Relaxed structures: WMo

In WMo, every Mo atom was replaced by Cu, Nb or Rh. Each began in the structure of WMo, and the atoms and the lattice relaxed within its symmetry.

WMo (Pm-3m), relaxed in vdW-DF-C09 (SIESTA):
{"group": "Pm-3m", "cell": {"a": 3.151}, "sites": [["Mo", "1b", 0.5, 0.5, 0.5], ["W", "1a", 0, 0, 0]]}

WCu (Pm-3m), unstable to distortion according to a learned potential, relaxed in PBE (GPAW):
{"group": "Pm-3m", "cell": {"a": 3.037}, "sites": [["Cu", "1b", 0.5, 0.5, 0.5], ["W", "1a", 0, 0, 0]]}

WCu (Pm-3m), unstable to distortion according to a learned potential, relaxed in rev-vdW-DF2 (VASP):
{"group": "Pm-3m", "cell": {"a": 3.02}, "sites": [["Cu", "1b", 0.5, 0.5, 0.5], ["W", "1a", 0, 0, 0]]}

WNb (Pm-3m), relaxed in rev-vdW-DF2 (VASP):
{"group": "Pm-3m", "cell": {"a": 3.223}, "sites": [["Nb", "1b", 0.5, 0.5, 0.5], ["W", "1a", 0, 0, 0]]}

WRh (Pm-3m), unstable to distortion according to a learned potential, relaxed in rev-vdW-DF2 (VASP):
{"group": "Pm-3m", "cell": {"a": 3.117}, "sites": [["Rh", "1b", 0.5, 0.5, 0.5], ["W", "1a", 0, 0, 0]]}

WRh (Pm-3m), unstable to distortion according to a learned potential, relaxed in vdW-DF-C09 (SIESTA):
{"group": "Pm-3m", "cell": {"a": 3.108}, "sites": [["Rh", "1b", 0.5, 0.5, 0.5], ["W", "1a", 0, 0, 0]]}

WRh (Pm-3m), held on the lattice of WMo, relaxed in PBE (GPAW):
{"group": "Pm-3m", "cell": {"a": 3.17}, "sites": [["Rh", "1b", 0.5, 0.5, 0.5], ["W", "1a", 0, 0, 0]]}

WRh (Pm-3m), held on the lattice of WMo, relaxed in rev-vdW-DF2 (VASP):
{"group": "Pm-3m", "cell": {"a": 3.159}, "sites": [["Rh", "1b", 0.5, 0.5, 0.5], ["W", "1a", 0, 0, 0]]}
